Relaxed structures: YScGa2N4

One point defect at a time was put into YScGa2N4: N-on-Sc antisite; F interstitial. The perfect cell has 32 atoms. Its lattice was held, and the atoms relaxed.

YScGa2N4 (P2/m), relaxed in r2SCAN+D3(BJ)+SOC:
{"group": "P2/m", "cell": {"a": 5.347, "b": 3.189, "c": 5.524, "beta": 110.06}, "sites": [["Ga", "1e", 0.5, 0.5, 0], ["Ga", "1g", 0.5, 0, 0.5], ["N", "2m", 0.2661, 0, 0.7463], ["N", "2n", 0.2692, 0.5, 0.2666], ["Sc", "1f", 0, 0.5, 0.5], ["Y", "1a", 0, 0, 0]]}

A neutral N-on-Sc antisite in YScGa2N4 (P2/m), 32-atom cell, relaxed in r2SCAN:
32
Lattice="0 6.4044 0 -3.7001 -3.2022 -5.0432 -7.3903 0 5.0361" pbc="T T T"
N -2.68 -1.571 -3.634
N -5.408 -0.201 -3.408
Ga -5.011 1.699 -2.703
Ga -7.408 -0.066 -2.477
Ga -4.234 -1.503 -2.359
N -3.837 3.001 -1.654
N -6.565 1.631 -1.428
N -9.227 -3.072 -1.262
N -6.595 -1.618 -1.285
N -1.053 1.607 -1.339
N -3.394 -0.313 -0.927
Sc -8.316 -1.566 0.013
Y -5.553 0.004 0.009
Sc -8.319 1.637 -0.038
Sc -2.773 1.822 -0.009
Y -5.499 3.282 -0.031
Y -0.047 3.282 0.013
N -2.773 5.373 -0.009
N -2.152 6.091 0.908
N -7.408 0.131 1.236
N -10.041 1.584 1.259
N -4.493 1.607 1.32
N -7.411 3.124 1.298
N -4.797 4.821 1.53
Ga -8.995 -0.01 2.411
Ga -6.468 1.607 2.509
Ga -9.228 3.137 2.452
Ga -6.468 4.568 2.509
Ga -3.941 -0.01 2.606
N -8.139 4.821 3.488
N -5.524 3.124 3.72
Y -7.383 0.004 5.008

A neutral N-on-Sc antisite in YScGa2N4 (P2/m), 32-atom cell, relaxed in PBEsol:
32
Lattice="0 6.3877 0 -3.6906 -3.1939 -5.0078 -7.3726 0 5.0017" pbc="T T T"
N -2.681 -1.57 -3.623
N -5.403 -0.203 -3.395
Ga -4.972 1.686 -2.685
Ga -7.392 -0.048 -2.467
Ga -4.25 -1.508 -2.341
N -3.819 2.991 -1.631
N -6.541 1.623 -1.402
N -9.208 -3.083 -1.252
N -6.571 -1.622 -1.28
N -1.047 1.6 -1.321
N -3.385 -0.31 -0.926
Sc -8.296 -1.568 0.019
Y -5.537 0.002 0.001
Sc -8.299 1.626 -0.043
Sc -2.766 1.824 -0.009
Y -5.488 3.266 -0.021
Y -0.043 3.266 0.003
N -2.766 5.357 -0.009
N -2.146 6.078 0.908
N -7.387 0.111 1.228
N -10.024 1.572 1.256
N -4.485 1.6 1.303
N -7.398 3.117 1.282
N -4.765 4.806 1.511
Ga -8.997 0.001 2.397
Ga -9.203 3.146 2.443
Ga -6.452 1.609 2.492
Ga -6.452 4.606 2.492
Ga -3.907 0.001 2.587
N -8.14 4.806 3.472
N -5.506 3.117 3.702
Y -7.368 0.002 4.983

A neutral N-on-Sc antisite in YScGa2N4 (P2/m), 32-atom cell, relaxed in r2SCAN+D3(BJ)+SOC:
32
Lattice="0 6.3778 0 -3.6863 -3.1889 -5.0254 -7.3612 0 5.0172" pbc="T T T"
N -2.677 -1.568 -3.626
N -5.394 -0.198 -3.401
Ga -4.976 1.688 -2.693
Ga -7.378 -0.054 -2.475
Ga -4.234 -1.501 -2.352
N -3.816 2.99 -1.644
N -6.533 1.621 -1.419
N -9.193 -3.071 -1.264
N -6.563 -1.617 -1.291
N -1.046 1.599 -1.336
N -3.378 -0.308 -0.931
Sc -8.284 -1.564 0.013
Y -5.528 0.001 0.006
Sc -8.287 1.625 -0.04
Sc -2.762 1.815 -0.01
Y -5.475 3.264 -0.027
Y -0.049 3.264 0.008
N -2.762 5.35 -0.01
N -2.145 6.07 0.912
N -7.378 0.118 1.237
N -10.008 1.572 1.264
N -4.478 1.599 1.316
N -7.385 3.113 1.292
N -4.764 4.799 1.523
Ga -8.976 -0.004 2.404
Ga -9.193 3.135 2.448
Ga -6.443 1.605 2.499
Ga -6.443 4.577 2.499
Ga -3.909 -0.004 2.594
N -8.121 4.799 3.475
N -5.5 3.113 3.706
Y -7.357 0.001 4.992

A neutral F interstitial in YScGa2N4 (P2/m), 32-atom cell, relaxed in r2SCAN:
33
Lattice="0 6.4044 0 -3.7001 -3.2022 -5.0432 -7.3903 0 5.0361" pbc="T T T"
Y -3.742 -0.163 -4.903
N -2.847 1.547 -3.666
N -5.653 3.152 -3.662
N -2.911 -1.804 -3.643
N -5.644 -0.027 -3.556
Ga -2.071 3.033 -2.566
Ga -4.816 1.691 -2.524
Ga -7.5 -3.132 -2.387
Ga -4.611 -1.705 -2.449
Ga -7.39 -0.109 -2.397
Ga -2.145 0.223 -2.362
N -6.561 -1.615 -1.293
N -9.241 -0.022 -1.255
N -6.602 1.609 -1.346
N -1.156 1.671 -1.276
N -3.735 3.133 -1.305
N -9.166 -3.075 -1.229
N -3.625 -0.132 -1.202
F -1.314 4.525 -0.904
Y -5.565 0.015 -0.041
Sc -8.363 1.649 0.008
Y -5.623 3.184 0.014
Sc -2.839 1.569 0.143
Sc -8.338 -1.559 0.339
Sc -2.972 4.767 0.299
N -7.342 0.246 1.304
N -4.594 1.623 1.439
N -4.718 4.799 1.448
N -7.469 3.137 1.451
N -7.853 -0.655 2.3
Ga -6.343 1.609 2.537
Ga -6.322 4.528 2.553
Y -7.465 -0.09 4.816

A neutral F interstitial in YScGa2N4 (P2/m), 32-atom cell, relaxed in PBEsol:
33
Lattice="0 6.3877 0 -3.6906 -3.1939 -5.0078 -7.3726 0 5.0017" pbc="T T T"
Y -3.732 -0.159 -4.872
N -2.843 1.55 -3.65
N -2.896 -1.786 -3.623
N -5.633 3.147 -3.639
N -5.627 -0.032 -3.535
Ga -2.053 3.033 -2.555
Ga -4.787 1.677 -2.497
Ga -7.478 -3.13 -2.374
Ga -4.614 -1.701 -2.436
Ga -7.376 -0.106 -2.379
Ga -2.15 0.209 -2.351
N -6.553 -1.614 -1.276
N -6.588 1.604 -1.326
N -1.144 1.666 -1.271
N -3.715 3.133 -1.284
N -9.149 -3.084 -1.221
N -3.625 -0.123 -1.186
N -9.213 -0.031 -1.235
F -1.309 4.521 -0.899
Y -5.555 0.016 -0.039
Sc -8.341 1.644 0.01
Y -5.608 3.177 0.017
Sc -2.834 1.566 0.141
Sc -8.315 -1.559 0.324
Sc -2.963 4.753 0.302
N -7.336 0.232 1.293
N -4.587 1.617 1.421
N -7.453 3.129 1.436
N -4.702 4.787 1.438
N -7.833 -0.654 2.282
Ga -6.342 1.612 2.523
Ga -6.298 4.528 2.551
Y -7.451 -0.087 4.784

A neutral F interstitial in YScGa2N4 (P2/m), 32-atom cell, relaxed in r2SCAN+D3(BJ)+SOC:
33
Lattice="0 6.3778 0 -3.6863 -3.1889 -5.0254 -7.3612 0 5.0172" pbc="T T T"
Y -3.727 -0.161 -4.887
N -2.84 1.544 -3.652
N -2.897 -1.791 -3.626
N -5.63 3.14 -3.649
N -5.622 -0.029 -3.546
Ga -2.055 3.027 -2.557
Ga -4.788 1.678 -2.513
Ga -7.469 -3.122 -2.384
Ga -4.602 -1.698 -2.442
Ga -7.364 -0.106 -2.389
Ga -2.139 0.215 -2.359
N -6.535 -1.609 -1.29
N -6.577 1.602 -1.343
N -1.146 1.664 -1.279
N -3.718 3.122 -1.297
N -9.131 -3.065 -1.225
N -3.615 -0.127 -1.202
N -9.203 -0.023 -1.249
F -1.312 4.503 -0.911
Y -5.543 0.016 -0.039
Sc -8.333 1.644 0.007
Y -5.602 3.169 0.016
Sc -2.828 1.564 0.139
Sc -8.305 -1.552 0.332
Sc -2.96 4.744 0.295
N -7.317 0.244 1.299
N -4.578 1.616 1.435
N -7.442 3.124 1.448
N -4.697 4.78 1.446
N -7.821 -0.656 2.295
Ga -6.329 1.603 2.531
Ga -6.295 4.514 2.549
Y -7.44 -0.091 4.801
